Cubic HfCoBi from first principles

This crystal was derived from HfCoSb (F-43m) by replacing Sb by Bi.

The geometry is from PBEsol (VASP, 450 eV cutoff) under symmetry constraints. Single-point runs followed with r2SCAN (GPAW). Values from the machine-learned potential SevenNet-l3i5 follow a separate relaxation.

Computing times, on virtual CPUs of a shared Intel Xeon server
Method | k-points | One run
PBEsol (VASP) | 10×10×10 | not given
r2SCAN (GPAW) | 10×10×10 | 2.2 min on 2 CPUs
SevenNet-l3i5 | n/a | under 1 s on 1 CPU
One run is the wall time to compute the 3-atom cell from scratch, at fixed geometry with those k-points, plus any analysis of its bands, orbitals and charges, which differs between methods.

A machine-learned potential finds that this structure, once disturbed, distorts and gains at least 644 meV per atom. The properties listed below are for a state with no moment on Co. The Fermi velocity is from interpolated bands, which at times puts it 10 to 20% too low. The density of states is a broadened average over interpolated bands, and can be 20% or more from the value at the Fermi level itself.

Formation energy (eV/atom): PBEsol gives 0.604, SevenNet-l3i5 gives 0.593
Volume per atom (Å³): PBEsol gives 21.05, SevenNet-l3i5 gives 21.73
Density of states at E_F (states/eV per atom): PBEsol gives 0.89, r2SCAN gives 0.68
Highest phonon at Γ (cm⁻¹): PBEsol gives 181, SevenNet-l3i5 gives 161
Mean Fermi velocity (10⁵ m/s): PBEsol gives 1.4, r2SCAN gives 1.5

It has no band gap in PBEsol, and the states at the Fermi level are mainly Co d and Hf d.

At 0 K, PBEsol finds it unstable, with imaginary vibration at the zone centre (down to 70i cm⁻¹). In PBEsol it is unstable against its elements.

The crystal is cubic, F-43m (No. 216), with a = 6.322 Å. Its sites are Co 4a (0, 0, 0); Bi 4d (1/4, 1/4, 3/4); Hf 4b (0, 0, 1/2).